Computed properties of Pb2Zn3S4Se (Imm2)

The starting structure is that of Zn5S4Se (I-4m2), with 2/5 of the Zn replaced by Pb in one ordered arrangement.

Method
The geometry is from PBEsol (VASP, 450 eV cutoff) under symmetry constraints. Values from the machine-learned potential PET-OMat-S and LAK (VASP) follow a separate relaxation.

Computing times, on virtual CPUs of a shared server
Method | k-points | One run
PBEsol (VASP) | 7×7×7 | 4.9 min on 2 CPUs
LAK (VASP) | 7×7×7 | 5.9 min on 16 CPUs
PET-OMat-S | n/a | under 1 s on 1 CPU
One run is the wall time to compute the 10-atom cell from scratch, at fixed geometry with those k-points, plus any analysis of its bands, orbitals and charges, which differs between methods.

A machine-learned potential finds that this structure, once disturbed, distorts and gains at least 45 meV per atom. Spin-orbit coupling is left out of the properties listed below, though the crystal holds Pb. The formation energy's elemental references include the S8 molecule.

Properties
Property | PBEsol | PET-OMat-S | LAK
Band gap (eV) | 0.29 | n/a | 0.86
Formation energy (eV/atom) | −0.528 | −0.569 | n/a
Volume per atom (Å³) | 24.80 | 26.14 | 26.45

Stability
At 0 K, PET-OMat-S finds it unstable, with imaginary vibration at the zone centre (down to 48i cm⁻¹).

Structure
The crystal is orthorhombic (Imm2). Its primitive cell in fractional coordinates:
a, b, c = 3.998, 3.949, 15.953 Å; α, β, γ = 97.11°, 82.8°, 90°
S 0.1473 0.3527 0.7054
S 0.5221 0.9779 0.9557
S 0.9421 0.5579 0.1157
S 0.362 0.138 0.276
Zn 0.3216 0.6784 0.3568
Zn 0.482 0.518 0.036
Zn 0.9019 0.0981 0.1962
Se 0.7767 0.7233 0.4465
Pb 0.7093 0.2907 0.5815
Pb 0.085 0.915 0.8301